Relaxed structures: SnN2

One point defect at a time was put into SnN2: N vacancy; H interstitial. The perfect cell has 24 atoms. Its lattice was held, and the atoms relaxed.

SnN2 (Pa-3), relaxed in r2SCAN+D3(BJ)-ATM:
{"group": "Pa-3", "cell": {"a": 5.075}, "sites": [["N", "8c", 0.0843, 0.5843, 0.9157], ["Sn", "4a", 0, 0, 0]]}

A neutral N vacancy in SnN2 (Pa-3), 24-atom cell, spin-polarized, relaxed in r2SCAN:
{"group": "R3", "cell": {"a": 7.194, "c": 17.621}, "sites": [["N", "3a", 0, 0, 0.2086], ["N", "3a", 0, 0, 0.2931], ["N", "3a", 0, 0, 0.7096], ["N", "9b", 0.0547, 0.611, 0.2353], ["N", "9b", 0.0564, 0.6097, 0.7361], ["N", "9b", 0.1108, 0.3899, 0.0969], ["N", "9b", 0.1109, 0.3885, 0.5968], ["Sn", "3a", 0, 0, 0.5002], ["Sn", "3a", 0, 0, 0.9987], ["Sn", "9b", 0.1681, 0.3363, 0.8332], ["Sn", "9b", 0.1695, 0.8285, 0.3346]]}

A neutral N vacancy in SnN2 (Pa-3), 24-atom cell, spin-polarized, relaxed in PBEsol:
{"group": "R3", "cell": {"a": 7.199, "c": 17.633}, "sites": [["N", "3a", 0, 0, 0.2091], ["N", "3a", 0, 0, 0.2922], ["N", "3a", 0, 0, 0.7122], ["N", "9b", 0.0541, 0.6094, 0.2355], ["N", "9b", 0.0554, 0.6076, 0.7362], ["N", "9b", 0.1116, 0.3875, 0.5964], ["N", "9b", 0.112, 0.3892, 0.0965], ["Sn", "3a", 0, 0, 0.5002], ["Sn", "3a", 0, 0, 0.9985], ["Sn", "9b", 0.1678, 0.8321, 0.8328], ["Sn", "9b", 0.1696, 0.8285, 0.3346]]}

A neutral N vacancy in SnN2 (Pa-3), 24-atom cell, spin-polarized, relaxed in r2SCAN+D3(BJ)-ATM:
{"group": "R3", "cell": {"a": 7.177, "c": 17.581}, "sites": [["N", "3a", 0, 0, 0.2085], ["N", "3a", 0, 0, 0.2931], ["N", "3a", 0, 0, 0.7096], ["N", "9b", 0.0547, 0.6111, 0.2353], ["N", "9b", 0.0565, 0.6098, 0.7361], ["N", "9b", 0.1107, 0.3885, 0.5968], ["N", "9b", 0.1108, 0.39, 0.0969], ["Sn", "3a", 0, 0, 0.5002], ["Sn", "3a", 0, 0, 0.9988], ["Sn", "9b", 0.1678, 0.3357, 0.8331], ["Sn", "9b", 0.1694, 0.8286, 0.3346]]}

A neutral H interstitial in SnN2 (Pa-3), 24-atom cell, relaxed in r2SCAN:
25
Lattice="5.0868 0 5.0868 0 5.0868 5.0868 -5.0868 0 5.0868" pbc="T T T"
Sn -2.535 0.012 2.578
N -0.421 0.425 3.002
N -3.005 0.373 4.673
N 2.132 0.388 4.667
N 0.402 2.927 4.678
Sn 2.541 2.514 5.07
Sn -0.02 5.044 5.1
Sn -2.598 2.467 5.348
N -0.385 2.066 5.582
N 2.111 2.098 7.126
N 0.438 4.659 7.226
N -2.97 2.091 7.334
Sn -2.543 0.011 7.631
Sn -5.044 2.511 7.628
Sn 0.033 2.53 7.67
N 3.05 3.021 7.696
N -0.428 0.393 8.073
N -2.086 2.973 8.11
H 3.004 2.901 8.724
N 0.4 2.961 9.767
Sn -0.001 5.063 10.199
N -0.429 2.08 10.61
N -2.145 4.632 10.609
N 2.978 4.67 10.652
N 0.448 4.63 12.309

A neutral H interstitial in SnN2 (Pa-3), 24-atom cell, relaxed in PBEsol:
25
Lattice="5.0902 0 5.0902 0 5.0902 5.0902 -5.0902 0 5.0902" pbc="T T T"
Sn -2.537 0.011 2.578
N -0.414 0.416 2.995
N -3 0.367 4.682
N 2.138 0.383 4.678
N 0.395 2.919 4.689
Sn 2.541 2.515 5.074
Sn -0.022 5.046 5.103
Sn -2.607 2.466 5.352
N -0.384 2.073 5.574
N 2.12 2.103 7.138
N 0.432 4.669 7.236
N -2.964 2.1 7.348
Sn -2.545 0.012 7.635
Sn -5.045 2.511 7.633
Sn 0.033 2.531 7.674
N 3.05 3.02 7.697
N -0.421 0.386 8.071
N -2.093 2.971 8.113
H 3.027 2.919 8.738
N 0.393 2.954 9.779
Sn -0.004 5.065 10.206
N -0.426 2.088 10.611
N -2.155 4.64 10.61
N 2.97 4.676 10.647
N 0.441 4.64 12.323

A neutral H interstitial in SnN2 (Pa-3), 24-atom cell, relaxed in r2SCAN+D3(BJ)-ATM:
25
Lattice="5.0752 0 5.0752 0 5.0752 5.0752 -5.0752 0 5.0752" pbc="T T T"
Sn -2.53 0.012 2.572
N -0.421 0.424 2.995
N -2.999 0.372 4.661
N 2.126 0.387 4.655
N 0.401 2.92 4.667
Sn 2.535 2.508 5.059
Sn -0.021 5.032 5.089
Sn -2.591 2.462 5.334
N -0.383 2.06 5.571
N 2.105 2.092 7.11
N 0.437 4.647 7.209
N -2.963 2.086 7.316
Sn -2.537 0.011 7.613
Sn -5.033 2.506 7.611
Sn 0.033 2.524 7.653
N 3.044 3.015 7.677
N -0.427 0.393 8.055
N -2.08 2.968 8.091
H 3 2.895 8.705
N 0.399 2.955 9.744
Sn -0.002 5.051 10.176
N -0.429 2.073 10.586
N -2.139 4.621 10.585
N 2.971 4.659 10.629
N 0.447 4.619 12.28
